Relaxed structures: PdSe2

The crystal structure of PdSe2 was changed from pyrite to trigonal prismatic (2H), octahedral (1T) or Pbca. The composition was held, and the atoms and the lattice relaxed within each structure's symmetry.

PdSe2 (P63/mmc), unstable to distortion according to a learned potential, relaxed in rev-vdW-DF2 (VASP):
{"group": "P6_3/mmc", "cell": {"a": 3.599, "c": 11.016}, "sites": [["Pd", "2c", "1/3", "2/3", 0.25], ["Se", "4f", "1/3", "2/3", 0.6134]]}

PdSe2 (Pbca), relaxed in rev-vdW-DF2 (VASP):
{"group": "Pbca", "cell": {"a": 6.184, "b": 6.254, "c": 6.243}, "sites": [["Pd", "4a", 0, 0, 0], ["Se", "8c", 0.1145, 0.1141, 0.614]]}
